ErGeS (P4/nmm)

This crystal was derived from YGeS (P4/nmm) by replacing Y by Er.

How was it computed?
The geometry is from PBEsol (our DFT code, 420 eV cutoff) under symmetry constraints. Values from the hybrid HSE06 (our DFT code) and the machine-learned potential MACE-MPA-0 follow a separate relaxation.

Computing times, on virtual CPUs of a shared Intel Xeon server
Method | k-points | One run
PBEsol (our DFT code) | 9×9×4 | 1.7 min on 2 CPUs
r2SCAN (our DFT code) | 9×9×4 | 1.9 min on 2 CPUs
HSEsol (VASP) | 5×5×2 | not given
HSE06 (our DFT code) | 7×7×3 | 2.9 min on 8 CPUs
MACE-MPA-0 | n/a | under 1 s on 1 CPU
One run is the wall time to compute the 6-atom cell from scratch, at fixed geometry with those k-points, plus any analysis of its bands, orbitals and charges, which differs between methods.

The formation energy's elemental references include the S8 molecule. PBEsol: Without U the 4f levels lie too near the Fermi level. HSE06: An open 4f shell can settle in one of several states, which need not be the lowest. HSE06 tends to make a metal's bands too wide and its moments too large, so a GGA is often nearer to measurement. The density of states is a broadened average over interpolated bands, and can be 20% or more from the value at the Fermi level itself. The spins were started parallel, and another order may lie lower.

What does the calculation predict?
Property | PBEsol | HSE06 | MACE-MPA-0
Formation energy (eV/atom) | −1.365 | n/a | −1.323
Spin moment per atom (μB) | 0.88 | 1.00 | n/a
Volume per atom (Å³) | 20.13 | 20.41 | 20.70
Bulk modulus (GPa) | n/a | n/a | 83
Density of states at E_F (states/eV per atom) | 1.74 | 0.26 | n/a

It has no band gap in PBEsol, and the states at the Fermi level are mainly Er f. It has none in HSE06 either. All-electron LDA (VWN) in the program FLEUR disagrees on the density of states at E_F, giving 3.95 states/eV per atom.

What is known of its stability?
At 0 K, MACE-MPA-0 finds no imaginary vibration in a supercell of 24 atoms.

Where are the atoms?
The crystal is tetragonal, P4/nmm (No. 129, origin choice 1), with a = 3.748 Å, c = 8.597 Å. Its sites are S 2c (0, 1/2, 0.368); Ge 2a (0, 0, 0); Er 2c (1/2, 0, 0.307).